KInClBr (Amm2)

KInClBr was derived from AgInClBr (Amm2; itself made from AgCl by substitution) by replacing Ag by Au, then replacing Au by K.

Method
We optimised the atoms and lattice with plane-wave rev-vdW-DF2 in VASP, keeping the symmetry. We then ran r2SCAN+rVV10 (VASP) and LDA (Quantum ESPRESSO) on the result.

Computing times, on virtual CPUs of a shared server
Method | k-points | One run
rev-vdW-DF2 (VASP) | 10×8×8 | not given
LDA (Quantum ESPRESSO) | 10×8×8 | 6.3 min on 2 CPUs
r2SCAN+rVV10 (VASP) | 10×8×8 | not given
One run is the wall time to compute the 4-atom cell from scratch, at fixed geometry with those k-points, plus any analysis of its bands, orbitals and charges, which differs between methods.

The cell's proportions changed by 81% as it relaxed. A machine-learned potential finds that this structure, once disturbed, distorts and gains at least 33 meV per atom. The formation energy's elemental references include the Br2 molecule. In rev-vdW-DF2, the conduction edge lies off the points of symmetry and was only roughly located, which at times puts the electron mass 10% or more off.

Properties
Property | rev-vdW-DF2 | r2SCAN+rVV10 | LDA
Band gap (eV) | 1.62 | 1.82 | 1.49
Formation energy (eV/atom) | −1.446 | n/a | n/a
Volume per atom (Å³) | 31.30 | n/a | n/a
Harmonic-mean electron mass (m_e) | 0.368 | 0.363 | n/a
Harmonic-mean hole mass (m_e) | 0.40 | 0.41 | n/a

In rev-vdW-DF2 the gap is indirect; the valence edge is mainly In s and Cl p; the conduction edge is mainly In p.

Structure
The crystal is orthorhombic (Amm2). Its primitive cell in extended XYZ format, in Å:
4
Lattice="4.9156 0 0 0 6.0705 -2.0978 0 6.0705 2.0978" pbc="T T T"
Cl 0 1.539 0
Br 2.458 10.482 0
K 0 4.727 0
In 2.458 7.534 0